Computed properties of Mn2FeHf3Sb6 (P-31m)

Mn2FeHf3Sb6 was derived from MnHfSb2 (P-3m1) by replacing 33.3% of the Mn by Fe in an ordered pattern.

How was it computed?
We optimised the atoms and lattice with plane-wave r2SCAN in our DFT code, keeping the symmetry. For comparison we relaxed it with the hybrid HSE06 (our DFT code).

Computing times, on virtual CPUs of a shared AMD EPYC server
Method | k-points | One run
r2SCAN (our DFT code) | 6×6×6 | 1.9 min on 2 CPUs
r2SCAN (VASP) | 6×6×6 | not given
mTASK (VASP) | 6×6×6 | not given
LAK (VASP) | 6×6×6 | not given
HSE06 (our DFT code) | 6×6×6 | 1.7 min on 16 CPUs
PBEsol+DMFT (w2dynamics) | 6×6×6 | not given
One run is the wall time to compute the 12-atom cell from scratch, at fixed geometry with those k-points, plus any analysis of its bands, orbitals and charges, which differs between methods. DMFT's k-points and times are for primitive cells, which can have fewer atoms, and one run covers its bands and all the iterations of its loop.

r2SCAN tends to overstate a metal's moments. The formation energy's elemental references include antiferromagnetic fcc Mn. HSE06 tends to make a metal's bands too wide and its moments too large, so a GGA is often nearer to measurement. Bulk Mn2FeHf3Sb6 was computed with parallel spins. At its relaxed geometry under PBEsol, the lower of two antiparallel starts ends about 15 meV per magnetic atom higher, and no other order was tried. That test may not hold for r2SCAN, which finds much larger moments.

What does the calculation predict?
Property | Method and value
Formation energy (eV/atom) | r2SCAN gives −0.366, HSE06 gives −0.421
Spin moment per atom (μB) | r2SCAN gives 0.97, HSE06 gives 1.06
Volume per atom (Å³) | r2SCAN gives 23.02, HSE06 gives 23.69

It has no band gap in r2SCAN. It has none in HSE06 either. PBEsol in our DFT code disagrees on the volume per atom, giving 20.89 Å³. Dynamical mean-field theory (PBEsol+DMFT in w2dynamics; U = 6.6 eV and J = 0.82 eV on Fe d; U = 6 eV and J = 0.76 eV on Mn d; a static U of 2 eV on Sb p) describes the paramagnet at 600 K. Such results depend on U and J, and some true Mott insulators stay metals. The paramagnet is a bad metal, in which d electrons of Fe and Mn scatter too strongly to form quasiparticles, so it has no mass enhancement. It has unscreened d moments of up to 3.6 μB.

What is known of its stability?
At 0 K, r2SCAN finds no imaginary vibration at the zone centre. Its r2SCAN energy of mixing from MnHfSb2 and FeHfSb2 in the P-3m1 structure is −14 meV/atom.

Where are the atoms?
The crystal is trigonal (P-31m). Its primitive cell in extended XYZ format, in Å:
12
Lattice="0 0 6.392 0 7.0644 0 -6.118 3.5322 0" pbc="T T T"
Fe 0 0 3.196
Mn -2.039 3.532 3.196
Mn -4.079 7.064 3.196
Sb 0 2.342 1.711
Sb -2.028 5.894 1.711
Sb -4.09 2.361 1.711
Sb -4.09 4.703 4.681
Sb 0 4.723 4.681
Sb -2.028 1.171 4.681
Hf 0 0 0
Hf -2.039 3.532 0
Hf -4.079 7.064 0